Relaxed structures: Hf2Ge

The amount of Be in Hf2Ge was varied, by putting it in place of one Ge atom in cells of 24 and 12 atoms. In each cell the atoms and the lattice relaxed.

Hf2Ge (I4/mcm), relaxed in rMS-RPBEl (VASP):
{"group": "I4/mcm", "cell": {"a": 6.585, "c": 5.275}, "sites": [["Ge", "4a", 0, 0, 0.25], ["Hf", "8h", 0.1554, 0.3446, 0.5]]}

Be substituting for Ge in Hf2Ge (I4/mcm), 12.5% Be, relaxed in r2SCAN (our DFT code):
{"group": "I422", "cell": {"a": 9.331, "c": 10.49}, "sites": [["Be", "2b", 0, 0, 0.5], ["Ge", "2a", 0, 0, 0], ["Ge", "4c", 0, 0.5, 0], ["Ge", "4d", 0, 0.5, 0.25], ["Ge", "4e", 0, 0, 0.2606], ["Hf", "16k", 0.0942, 0.2487, 0.8754], ["Hf", "16k", 0.0949, 0.248, 0.3784]]}

Be substituting for Ge in Hf2Ge (I4/mcm), 12.5% Be, relaxed in PBEsol (our DFT code):
{"group": "I422", "cell": {"a": 9.255, "c": 10.425}, "sites": [["Be", "2b", 0, 0, 0.5], ["Ge", "2a", 0, 0, 0], ["Ge", "4c", 0, 0.5, 0], ["Ge", "4d", 0, 0.5, 0.25], ["Ge", "4e", 0, 0, 0.2605], ["Hf", "16k", 0.0941, 0.2486, 0.8753], ["Hf", "16k", 0.0947, 0.2479, 0.3785]]}

Be substituting for Ge in Hf2Ge (I4/mcm), 12.5% Be, relaxed in rMS-RPBEl (VASP):
{"group": "I422", "cell": {"a": 9.308, "c": 10.469}, "sites": [["Be", "2b", 0, 0, 0.5], ["Ge", "2a", 0, 0, 0], ["Ge", "4c", 0, 0.5, 0], ["Ge", "4d", 0, 0.5, 0.25], ["Ge", "4e", 0, 0, 0.2603], ["Hf", "16k", 0.0942, 0.2486, 0.8753], ["Hf", "16k", 0.0949, 0.248, 0.3785]]}

Be substituting for Ge in Hf2Ge (I4/mcm), 12.5% Be, relaxed in r2SCAN+SOC (our DFT code):
{"group": "I422", "cell": {"a": 9.327, "c": 10.475}, "sites": [["Be", "2b", 0, 0, 0.5], ["Ge", "2a", 0, 0, 0], ["Ge", "4c", 0, 0.5, 0], ["Ge", "4d", 0, 0.5, 0.25], ["Ge", "4e", 0, 0, 0.2608], ["Hf", "16k", 0.0942, 0.2487, 0.8752], ["Hf", "16k", 0.0951, 0.2482, 0.3781]]}

Be substituting for Ge in Hf2Ge (I4/mcm), 12.5% Be, relaxed in HISS (our DFT code):
{"group": "I422", "cell": {"a": 9.36, "c": 10.445}, "sites": [["Be", "2b", 0, 0, 0.5], ["Ge", "2a", 0, 0, 0], ["Ge", "4c", 0, 0.5, 0], ["Ge", "4d", 0, 0.5, 0.25], ["Ge", "4e", 0, 0, 0.2603], ["Hf", "16k", 0.0945, 0.2489, 0.8756], ["Hf", "16k", 0.0955, 0.2483, 0.3782]]}

Be substituting for Ge in Hf2Ge (I4/mcm), 12.5% Be, relaxed in HSE06 (our DFT code):
{"group": "I422", "cell": {"a": 9.375, "c": 10.484}, "sites": [["Be", "2b", 0, 0, 0.5], ["Ge", "2a", 0, 0, 0], ["Ge", "4c", 0, 0.5, 0], ["Ge", "4d", 0, 0.5, 0.25], ["Ge", "4e", 0, 0, 0.2607], ["Hf", "16k", 0.0945, 0.2488, 0.8757], ["Hf", "16k", 0.0954, 0.2481, 0.3786]]}

Be substituting for Ge in Hf2Ge (I4/mcm), 25% Be, relaxed in r2SCAN (our DFT code):
{"group": "P422", "cell": {"a": 6.568, "c": 5.245}, "sites": [["Be", "1b", 0, 0, 0.5], ["Ge", "1a", 0, 0, 0], ["Ge", "1c", 0.5, 0.5, 0], ["Ge", "1d", 0.5, 0.5, 0.5], ["Hf", "8p", 0.153, 0.341, 0.744]]}

Be substituting for Ge in Hf2Ge (I4/mcm), 25% Be, relaxed in PBEsol (our DFT code):
{"group": "P422", "cell": {"a": 6.511, "c": 5.213}, "sites": [["Be", "1b", 0, 0, 0.5], ["Ge", "1a", 0, 0, 0], ["Ge", "1c", 0.5, 0.5, 0], ["Ge", "1d", 0.5, 0.5, 0.5], ["Hf", "8p", 0.1529, 0.3406, 0.7433]]}

Be substituting for Ge in Hf2Ge (I4/mcm), 25% Be, relaxed in rMS-RPBEl (VASP):
{"group": "P422", "cell": {"a": 6.557, "c": 5.227}, "sites": [["Be", "1b", 0, 0, 0.5], ["Ge", "1a", 0, 0, 0], ["Ge", "1c", 0.5, 0.5, 0], ["Ge", "1d", 0.5, 0.5, 0.5], ["Hf", "8p", 0.1528, 0.3411, 0.7438]]}

Be substituting for Ge in Hf2Ge (I4/mcm), 25% Be, relaxed in r2SCAN+SOC (our DFT code):
{"group": "P422", "cell": {"a": 6.561, "c": 5.242}, "sites": [["Be", "1b", 0, 0, 0.5], ["Ge", "1a", 0, 0, 0], ["Ge", "1c", 0.5, 0.5, 0], ["Ge", "1d", 0.5, 0.5, 0.5], ["Hf", "8p", 0.1531, 0.3411, 0.7443]]}

Be substituting for Ge in Hf2Ge (I4/mcm), 25% Be, relaxed in HISS (our DFT code):
{"group": "P422", "cell": {"a": 6.594, "c": 5.227}, "sites": [["Be", "1b", 0, 0, 0.5], ["Ge", "1a", 0, 0, 0], ["Ge", "1c", 0.5, 0.5, 0], ["Ge", "1d", 0.5, 0.5, 0.5], ["Hf", "8p", 0.153, 0.3418, 0.7449]]}

Be substituting for Ge in Hf2Ge (I4/mcm), 25% Be, relaxed in HSE06 (our DFT code):
{"group": "P422", "cell": {"a": 6.599, "c": 5.244}, "sites": [["Be", "1b", 0, 0, 0.5], ["Ge", "1a", 0, 0, 0], ["Ge", "1c", 0.5, 0.5, 0], ["Ge", "1d", 0.5, 0.5, 0.5], ["Hf", "8p", 0.1528, 0.3414, 0.744]]}
